Relaxed structures: GeSi3

In strained GeSi3, one Ge atom in 8 was replaced by Al, As or Sb. All runs used one cell of 32 atoms, in which the atoms and the lattice normal to the strained plane relaxed.

Al substituting for Ge in GeSi3 (Amm2), under +0.75% of biaxial strain in the (11-20) plane, 1 in 8, relaxed in PBEsol (GPAW):
32
Lattice="0 0 -7.7103 0 -6.7557 3.8551 -12.8818 0 0" pbc="T T T"
Ge -10.85 -3.391 -5.766
Si -8.42 -3.387 -5.774
Si -8.42 -6.75 -3.855
Ge -10.85 -6.741 -3.855
Si -11.731 -2.252 -3.855
Si -5.238 -2.257 -3.855
Si -1.191 -2.264 -3.855
Si -7.61 -2.247 -3.855
Al -10.803 -0.009 -3.855
Si -8.375 -0.005 -3.855
Si -4.463 -0.004 -3.855
Ge -2.036 -0.005 -3.855
Si -11.731 -5.619 -1.929
Si -7.611 -5.627 -1.925
Si -5.239 -5.622 -1.935
Si -1.19 -5.617 -1.941
Ge -10.85 -3.391 -1.945
Si -8.42 -3.387 -1.936
Si -4.465 -3.377 -1.92
Ge -2.049 -3.376 -1.918
Si -11.68 -2.247 0
Si -7.657 -2.248 0
Si -5.274 -2.248 0
Si -1.162 -2.248 0
Si -4.464 -0.013 0
Ge -2.048 -0.016 0
Si -11.731 -5.619 1.929
Si -7.611 -5.627 1.925
Si -5.239 -5.622 1.935
Si -1.19 -5.617 1.941
Si -4.465 -3.377 1.92
Ge -2.049 -3.376 1.918

As substituting for Ge in GeSi3 (Amm2), under +0.75% of biaxial strain in the (11-20) plane, 1 in 8, relaxed in PBEsol (GPAW):
32
Lattice="0 0 -7.7037 0 -6.7557 3.8518 -12.8818 0 0" pbc="T T T"
Si -11.701 -2.304 -3.852
Si -7.649 -2.251 -3.852
Si -1.186 -2.251 -3.852
Si -5.253 -2.238 -3.852
As -10.868 -0.015 -3.852
Si -8.406 -0.008 -3.852
Si -4.458 -0.005 -3.852
Ge -2.019 -0.005 -3.852
Si -11.7 -5.596 -1.965
Si -7.649 -5.625 -1.928
Si -5.253 -5.628 -1.918
Si -1.186 -5.621 -1.927
Ge -10.823 -3.373 -1.904
Si -8.401 -3.381 -1.919
Si -4.477 -3.383 -1.927
Ge -2.036 -3.381 -1.926
Si -11.716 -2.246 0
Si -7.622 -2.247 0
Si -5.24 -2.243 0
Si -1.201 -2.245 0
Ge -10.827 -0.028 0
Si -8.404 -0.016 0
Si -4.474 -0.001 0
Ge -2.034 0 0
Si -7.649 -5.625 1.928
Si -5.253 -5.628 1.918
Si -1.186 -5.621 1.927
Ge -10.823 -3.373 1.904
Si -8.401 -3.381 1.919
Si -4.477 -3.383 1.927
Ge -2.036 -3.381 1.926
Si -11.7 -5.596 1.965

Sb substituting for Ge in GeSi3 (Amm2), under +0.75% of biaxial strain in the (11-20) plane, 1 in 8, relaxed in PBEsol (GPAW):
32
Lattice="0 0 -7.765 0 -6.7557 3.8825 -12.8818 0 0" pbc="T T T"
Si -11.755 -2.403 -3.883
Si -7.61 -2.281 -3.883
Si -5.23 -2.254 -3.883
Si -1.229 -2.268 -3.882
Sb -10.846 -0.012 -3.883
Si -8.245 -0.005 -3.882
Si -4.475 -0.001 -3.883
Ge -2.024 -0.002 -3.883
Si -11.753 -5.555 -2.063
Si -7.611 -5.613 -1.968
Si -1.228 -5.618 -1.955
Si -5.231 -5.622 -1.947
Ge -10.819 -3.37 -1.918
Si -8.39 -3.38 -1.939
Si -4.484 -3.376 -1.937
Ge -2.055 -3.374 -1.932
Si -11.712 -2.249 0
Si -7.637 -2.249 0
Si -5.252 -2.246 0
Si -1.2 -2.249 0
Ge -10.822 -0.025 0
Si -8.393 -0.006 0
Si -4.482 -0.005 0
Ge -2.052 -0.009 0
Si -5.231 -5.622 1.947
Ge -10.819 -3.37 1.918
Si -8.39 -3.38 1.939
Si -4.484 -3.376 1.937
Ge -2.055 -3.374 1.932
Si -7.611 -5.613 1.968
Si -1.228 -5.618 1.955
Si -11.753 -5.555 2.063
